Relaxed structures: ScInGa2O6

Biaxial strain was applied to ScInGa2O6 in the (0001) plane. Positive strain is tensile. The atoms and the rest of the lattice relaxed, so that the only stress is the imposed one.

ScInGa2O6 (P3m1), -0.5% biaxial strain in the (0001) plane, relaxed in PBEsol (VASP):
{"group": "P3m1", "cell": {"a": 3.298, "c": 12.202}, "sites": [["Ga", "1b", "1/3", "2/3", 0.9916], ["Ga", "1c", "2/3", "1/3", 0.7566], ["In", "1b", "1/3", "2/3", 0.5075], ["O", "1a", 0, 0, 0.0685], ["O", "1a", 0, 0, 0.418], ["O", "1b", "1/3", "2/3", 0.2439], ["O", "1b", "1/3", "2/3", 0.7572], ["O", "1c", "2/3", "1/3", 0.5952], ["O", "1c", "2/3", "1/3", 0.9185], ["Sc", "1a", 0, 0, 0.2432]]}

ScInGa2O6 (P3m1), +0.5% biaxial strain in the (0001) plane, relaxed in PBEsol (VASP):
{"group": "P3m1", "cell": {"a": 3.331, "c": 12.11}, "sites": [["Ga", "1b", "1/3", "2/3", 0.9909], ["Ga", "1c", "2/3", "1/3", 0.7565], ["In", "1b", "1/3", "2/3", 0.5078], ["O", "1a", 0, 0, 0.0676], ["O", "1a", 0, 0, 0.4191], ["O", "1b", "1/3", "2/3", 0.244], ["O", "1b", "1/3", "2/3", 0.7573], ["O", "1c", "2/3", "1/3", 0.5947], ["O", "1c", "2/3", "1/3", 0.9188], ["Sc", "1a", 0, 0, 0.2432]]}

ScInGa2O6 (P3m1), +1% biaxial strain in the (0001) plane, relaxed in PBEsol (VASP):
{"group": "P3m1", "cell": {"a": 3.348, "c": 12.063}, "sites": [["Ga", "1b", "1/3", "2/3", 0.9906], ["Ga", "1c", "2/3", "1/3", 0.7565], ["In", "1b", "1/3", "2/3", 0.508], ["O", "1a", 0, 0, 0.0672], ["O", "1a", 0, 0, 0.4196], ["O", "1b", "1/3", "2/3", 0.2441], ["O", "1b", "1/3", "2/3", 0.7575], ["O", "1c", "2/3", "1/3", 0.5945], ["O", "1c", "2/3", "1/3", 0.9189], ["Sc", "1a", 0, 0, 0.2431]]}

ScInGa2O6 (P3m1), +1% biaxial strain in the (0001) plane, other dimensions held, relaxed in PBEsol (VASP):
{"group": "P3m1", "cell": {"a": 3.348, "c": 12.156}, "sites": [["Ga", "1b", "1/3", "2/3", 0.9908], ["Ga", "1c", "2/3", "1/3", 0.7564], ["In", "1b", "1/3", "2/3", 0.508], ["O", "1a", 0, 0, 0.0676], ["O", "1a", 0, 0, 0.4194], ["O", "1b", "1/3", "2/3", 0.2441], ["O", "1b", "1/3", "2/3", 0.7573], ["O", "1c", "2/3", "1/3", 0.5947], ["O", "1c", "2/3", "1/3", 0.9186], ["Sc", "1a", 0, 0, 0.2433]]}
